Relaxed structures: Sc12GaAl3

One point defect at a time was put into Sc12GaAl3: Sc vacancy (site 4 of 5); Sc vacancy (site 5 of 5). The perfect cell has 32 atoms. Its lattice was held, and the atoms relaxed.

Sc12GaAl3 (P4/mmm), relaxed in r2SCAN:
{"group": "P4/mmm", "cell": {"a": 4.414, "c": 17.661}, "sites": [["Al", "1d", 0.5, 0.5, 0.5], ["Al", "2h", 0.5, 0.5, 0.2488], ["Ga", "1c", 0.5, 0.5, 0], ["Sc", "1a", 0, 0, 0], ["Sc", "1b", 0, 0, 0.5], ["Sc", "2g", 0, 0, 0.2485], ["Sc", "4i", 0, 0.5, 0.1235], ["Sc", "4i", 0, 0.5, 0.3744]]}

Sc12GaAl3 (P4/mmm), relaxed in r2SCAN+SOC:
{"group": "P4/mmm", "cell": {"a": 4.414, "c": 17.661}, "sites": [["Al", "1d", 0.5, 0.5, 0.5], ["Al", "2h", 0.5, 0.5, 0.2488], ["Ga", "1c", 0.5, 0.5, 0], ["Sc", "1a", 0, 0, 0], ["Sc", "1b", 0, 0, 0.5], ["Sc", "2g", 0, 0, 0.2485], ["Sc", "4i", 0, 0.5, 0.1235], ["Sc", "4i", 0, 0.5, 0.3744]]}

A neutral Sc vacancy (site 4 of 5) in Sc12GaAl3 (P4/mmm), 32-atom cell, relaxed in r2SCAN:
31
Lattice="-4.4141 4.4141 0 -4.4141 -4.4141 0 0 -4.4141 17.661" pbc="T T T"
Sc -4.414 -4.141 0.113
Sc -4.414 -0.273 0.113
Sc -4.414 2.207 2.095
Sc -6.621 0 2.181
Sc -2.207 0 2.181
Sc -4.414 -4.318 4.306
Sc -4.414 -0.096 4.306
Al -6.726 -2.207 4.409
Al -2.102 -2.207 4.409
Sc -6.621 0 6.537
Sc -2.207 0 6.537
Sc -4.414 -2.207 6.646
Sc -4.414 2.207 6.628
Sc -4.414 -4.403 8.833
Al -6.626 -2.207 8.82
Al -2.202 -2.207 8.82
Sc -4.414 -0.011 8.833
Sc -4.414 -6.621 11.041
Sc -6.621 -4.414 11.053
Sc -2.207 -4.414 11.053
Sc -4.414 -2.207 11.06
Sc -4.414 -4.41 13.272
Al -6.607 -2.207 13.282
Al -2.221 -2.207 13.282
Sc -4.414 -0.004 13.272
Sc -4.414 -6.621 15.394
Sc -4.414 -2.207 15.54
Sc -6.621 -4.414 15.556
Sc -2.207 -4.414 15.556
Ga -6.53 -2.207 17.636
Ga -2.299 -2.207 17.636

A neutral Sc vacancy (site 4 of 5) in Sc12GaAl3 (P4/mmm), 32-atom cell, relaxed in PBEsol:
31
Lattice="-4.3614 4.3614 0 -4.3614 -4.3614 0 0 -4.3614 17.4481" pbc="T T T"
Sc -4.361 -4.099 0.112
Sc -4.361 -0.262 0.112
Sc -6.542 0 2.149
Sc -2.181 0 2.149
Sc -4.361 2.181 2.071
Sc -4.361 -4.267 4.253
Sc -4.361 -0.095 4.253
Al -6.639 -2.181 4.352
Al -2.083 -2.181 4.352
Sc -6.542 0 6.461
Sc -2.181 0 6.461
Sc -4.361 2.181 6.548
Sc -4.361 -2.181 6.566
Sc -4.361 -4.352 8.727
Al -6.547 -2.181 8.713
Al -2.175 -2.181 8.713
Sc -4.361 -0.009 8.727
Sc -4.361 -6.542 10.913
Sc -6.542 -4.361 10.919
Sc -2.181 -4.361 10.919
Sc -4.361 -2.181 10.924
Sc -4.361 -4.357 13.112
Al -6.528 -2.181 13.123
Al -2.194 -2.181 13.123
Sc -4.361 -0.005 13.112
Sc -4.361 -6.542 15.215
Sc -4.361 -2.181 15.347
Sc -6.542 -4.361 15.372
Sc -2.181 -4.361 15.372
Ga -6.449 -2.181 17.426
Ga -2.274 -2.181 17.426

A neutral Sc vacancy (site 4 of 5) in Sc12GaAl3 (P4/mmm), 32-atom cell, relaxed in r2SCAN+SOC:
31
Lattice="-4.414 4.414 0 -4.414 -4.414 0 0 -4.414 17.6608" pbc="T T T"
Sc -4.414 -4.141 0.114
Sc -4.414 -0.273 0.114
Sc -4.414 2.207 2.094
Sc -6.621 0 2.18
Sc -2.207 0 2.18
Sc -4.414 -4.317 4.305
Sc -4.414 -0.097 4.305
Al -6.726 -2.207 4.409
Al -2.102 -2.207 4.409
Sc -6.621 0 6.537
Sc -2.207 0 6.537
Sc -4.414 -2.207 6.646
Sc -4.414 2.207 6.628
Sc -4.414 -4.403 8.833
Al -6.626 -2.207 8.82
Al -2.202 -2.207 8.82
Sc -4.414 -0.011 8.833
Sc -4.414 -6.621 11.041
Sc -6.621 -4.414 11.053
Sc -2.207 -4.414 11.053
Sc -4.414 -2.207 11.06
Sc -4.414 -4.41 13.272
Al -6.607 -2.207 13.282
Al -2.221 -2.207 13.282
Sc -4.414 -0.004 13.272
Sc -4.414 -6.621 15.394
Sc -4.414 -2.207 15.54
Sc -6.621 -4.414 15.556
Sc -2.207 -4.414 15.556
Ga -6.529 -2.207 17.636
Ga -2.299 -2.207 17.636

A neutral Sc vacancy (site 5 of 5) in Sc12GaAl3 (P4/mmm), 32-atom cell, relaxed in r2SCAN:
31
Lattice="-4.4141 4.4141 0 -4.4141 -4.4141 0 0 -4.4141 17.661" pbc="T T T"
Ga -6.615 2.207 0.009
Ga -2.213 2.207 0.009
Sc -4.414 -2.207 2.138
Sc -6.621 0 2.247
Sc -2.207 0 2.247
Sc -4.414 2.207 2.158
Al -6.722 -2.207 4.366
Al -2.107 -2.207 4.366
Sc -4.414 -4.297 4.466
Sc -4.414 -0.117 4.466
Sc -6.621 0 6.611
Sc -2.207 0 6.611
Sc -4.414 2.207 6.619
Sc -4.414 -4.286 8.752
Sc -4.414 -0.129 8.752
Al -6.721 -2.207 8.861
Al -2.107 -2.207 8.861
Sc -6.621 -4.414 10.99
Sc -2.207 -4.414 10.99
Sc -4.414 -6.621 11.06
Sc -4.414 -2.207 11.087
Sc -4.414 -4.403 13.278
Al -6.627 -2.207 13.258
Al -2.201 -2.207 13.258
Sc -4.414 -0.011 13.278
Sc -4.414 -6.621 15.466
Sc -6.621 -4.414 15.477
Sc -2.207 -4.414 15.477
Sc -4.414 -2.207 15.496
Sc -4.414 -8.812 17.655
Sc -4.414 -4.43 17.655

A neutral Sc vacancy (site 5 of 5) in Sc12GaAl3 (P4/mmm), 32-atom cell, relaxed in PBEsol:
31
Lattice="-4.3614 4.3614 0 -4.3614 -4.3614 0 0 -4.3614 17.4481" pbc="T T T"
Ga -6.536 2.181 0.01
Ga -2.187 2.181 0.01
Sc -4.361 -2.181 2.107
Sc -4.361 2.181 2.131
Sc -6.542 0 2.211
Sc -2.181 0 2.211
Al -6.636 -2.181 4.316
Al -2.086 -2.181 4.316
Sc -4.361 -4.244 4.411
Sc -4.361 -0.117 4.411
Sc -6.542 0 6.531
Sc -2.181 0 6.531
Sc -4.361 2.181 6.537
Sc -4.361 -4.235 8.647
Sc -4.361 -0.126 8.647
Al -6.637 -2.181 8.749
Al -2.086 -2.181 8.749
Sc -4.361 -6.542 10.928
Sc -6.542 -4.361 10.858
Sc -2.181 -4.361 10.858
Sc -4.361 -2.181 10.956
Sc -4.361 -4.352 13.119
Al -6.548 -2.181 13.099
Al -2.175 -2.181 13.099
Sc -4.361 -0.009 13.119
Sc -4.361 -6.542 15.287
Sc -6.542 -4.361 15.299
Sc -2.181 -4.361 15.299
Sc -4.361 -2.181 15.31
Sc -4.361 -8.711 17.442
Sc -4.361 -4.373 17.442

A neutral Sc vacancy (site 5 of 5) in Sc12GaAl3 (P4/mmm), 32-atom cell, relaxed in r2SCAN+SOC:
31
Lattice="-4.414 4.414 0 -4.414 -4.414 0 0 -4.414 17.6608" pbc="T T T"
Ga -6.615 2.207 0.009
Ga -2.213 2.207 0.009
Sc -4.414 -2.207 2.138
Sc -6.621 0 2.247
Sc -2.207 0 2.247
Sc -4.414 2.207 2.158
Al -6.722 -2.207 4.366
Al -2.106 -2.207 4.366
Sc -4.414 -4.297 4.466
Sc -4.414 -0.117 4.466
Sc -6.621 0 6.611
Sc -2.207 0 6.611
Sc -4.414 2.207 6.619
Sc -4.414 -4.285 8.752
Sc -4.414 -0.129 8.752
Al -6.721 -2.207 8.861
Al -2.107 -2.207 8.861
Sc -6.621 -4.414 10.99
Sc -2.207 -4.414 10.99
Sc -4.414 -6.621 11.06
Sc -4.414 -2.207 11.087
Sc -4.414 -4.403 13.278
Al -6.627 -2.207 13.258
Al -2.201 -2.207 13.258
Sc -4.414 -0.011 13.278
Sc -4.414 -6.621 15.466
Sc -6.621 -4.414 15.477
Sc -2.207 -4.414 15.477
Sc -4.414 -2.207 15.497
Sc -4.414 -8.812 17.655
Sc -4.414 -4.43 17.655
